Magnetic moments of EuIn2IrSn2 (Cmcm)

The starting structure is that of EuIrIn4 (Cmcm), with the In on one of its sites replaced by Sn.

VASP relaxed the atoms and the lattice in PBE+U, with PBE PAW potentials (In_d, Sn_d, Eu, Ir), a 520 eV cutoff, Gaussian smearing of 0.1 eV, U = 6 eV on Eu f and 4×3×3 k-points along the computed cell's own vectors. The spins are collinear and spin–orbit coupling is left out, so no moment has an orbital part. An atom's moment is the part within a sphere round it, so the atoms' moments needn't add up to the cell's. In a test, a search of spin orders like the one below ended with antiparallel spins for three in four known antiferromagnets, and with parallel ones for seven in eight ferromagnets.

Computing times, on virtual CPUs of a shared Intel Xeon server
Method | k-points | Work | Runs | Total CPU time
PBE+U (VASP) | 4×3×3 | 1 cell of 24 atoms, relaxed | 9 | 35 h
A total includes any relaxation, mostly from another method's geometry, and further runs for band edges, spin states, other properties or references, whose cells and meshes can differ.

The PBE+U formation energy is against the pure elements, each relaxed by the same method, and has no fitted corrections. In a test on known compounds, such values lay typically 0.05 eV per atom from measured enthalpies, and over 0.18 in one case of ten. It doesn't show whether the crystal is stable against other compounds.

The crystal is orthorhombic (Cmcm). Its 24-atom cell in extended XYZ format, in Å:
24
Lattice="0 0 -7.3975 -9.098 0 0 -2.2745 8.8057 0" pbc="T T T"
In -6.823 1.091 -5.548
In -9.098 7.715 -1.849
In 0 0 -3.699
In 0 0 0
In -2.274 1.091 -5.548
In -4.549 7.715 -1.849
In -4.549 0 -3.699
In -4.549 0 0
Sn -9.098 3.283 -3.996
Sn -6.823 5.522 -3.401
Sn -9.098 3.283 -7.1
Sn -6.823 5.522 -0.297
Sn -4.549 3.283 -3.996
Sn -2.274 5.522 -3.401
Sn -4.549 3.283 -7.1
Sn -2.274 5.522 -0.297
Eu -9.098 6.586 -5.548
Eu -6.823 2.219 -1.849
Eu -4.549 6.586 -5.548
Eu -2.274 2.219 -1.849
Ir -6.823 3.785 -5.548
Ir -9.098 5.021 -1.849
Ir -2.274 3.785 -5.548
Ir -4.549 5.021 -1.849

Spin moments in μB, in the same order of atoms:
PBE+U: 0.00 0.00 0.00 0.00 0.00 0.00 0.00 0.00 0.00 0.00 0.00 0.00 0.00 0.00 0.00 0.00 6.74 −6.74 −6.74 6.74 0.00 0.00 0.00 0.00

Net spin moment of the 24-atom cell: PBE+U gives 0.00 μB
Formation energy: PBE+U gives −0.421 eV/atom
Volume: PBE+U gives 24.69 Å³ per atom

In PBE+U the state given has antiparallel spins that cancel, and no gap or one of under 0.1 eV. Its spins started with sizes of 7 μB on Eu. The cell was doubled to hold this order. The crystal was first relaxed from a start with parallel spins, and two other patterns of signs were then tried at that geometry. The lower lay 2 meV per atom of Eu below the first state, so it was relaxed in its turn and is the one given. The first had parallel spins, with a net moment of 28.19 μB for this cell. So small a difference leaves the true order open. The relaxation kept the symmetry of the atoms and their starting spins. Any distortions of under 0.02 Å were then averaged out.